Relaxed structures: KMgBi

Films of KMgBi with (100) faces were cut to different thicknesses. Each has the bulk's composition, and bare surfaces. Indices refer to the conventional cell of the ordered crystal (P4/nmm). The in-plane lattice was held at the bulk's, and all atoms relaxed.

KMgBi (P4/nmm), relaxed in BLYP (SIESTA):
{"group": "P4/nmm", "origin": 2, "cell": {"a": 5.004, "c": 8.64}, "sites": [["Bi", "2c", 0.25, 0.25, 0.7952], ["K", "2c", 0.25, 0.25, 0.35], ["Mg", "2a", 0.25, 0.75, 0]]}

The (100) surface of KMgBi (P4/nmm), 4.9 Å film, relaxed in BLYP (SIESTA):
6
Lattice="5.0039 0 0 0 8.6389 0 0 0 15.4352" pbc="T T F"
K 0 3.207 6.294
Bi 0 6.721 6.772
Mg 2.502 8.263 6.776
Mg 0 0.375 8.659
Bi 2.502 1.918 8.663
K 2.502 5.432 9.141

The (100) surface of KMgBi (P4/nmm), 7.3 Å film, relaxed in BLYP (SIESTA):
9
Lattice="5.0039 0 0 0 8.6389 0 0 0 17.8705" pbc="T T F"
Bi 0 7.034 6.259
K 0 3.09 6.483
Mg 2.502 8.413 6.691
Bi 2.502 1.88 8.935
K 2.502 5.58 8.935
Mg 0 8.517 8.935
Mg 2.502 8.413 11.179
K 0 3.09 11.388
Bi 0 7.034 11.612

The (100) surface of KMgBi (P4/nmm), 9.7 Å film, relaxed in BLYP (SIESTA):
12
Lattice="5.0039 0 0 0 8.6389 0 0 0 20.3057" pbc="T T F"
K 0 3.04 6.412
Bi 0 6.76 6.42
Mg 2.502 8.22 6.641
Bi 2.502 1.738 8.756
Mg 0 8.53 8.871
K 2.502 5.536 9.044
K 0 3.103 11.262
Mg 2.502 0.108 11.434
Bi 0 6.901 11.549
Mg 0 0.419 13.665
Bi 2.502 1.879 13.885
K 2.502 5.599 13.894

The (100) surface of KMgBi (P4/nmm), 12.2 Å film, relaxed in BLYP (SIESTA):
15
Lattice="5.0039 0 0 0 8.6389 0 0 0 22.7409" pbc="T T F"
Bi 0 6.938 6.269
K 0 3.135 6.408
Mg 2.502 8.358 6.612
Bi 2.502 1.841 8.806
Mg 0 8.601 8.805
K 2.502 5.598 8.931
Mg 2.502 0.052 11.37
K 0 3.015 11.37
Bi 0 6.959 11.37
K 2.502 5.598 13.81
Bi 2.502 1.841 13.935
Mg 0 8.601 13.936
Mg 2.502 8.358 16.129
K 0 3.135 16.333
Bi 0 6.938 16.472
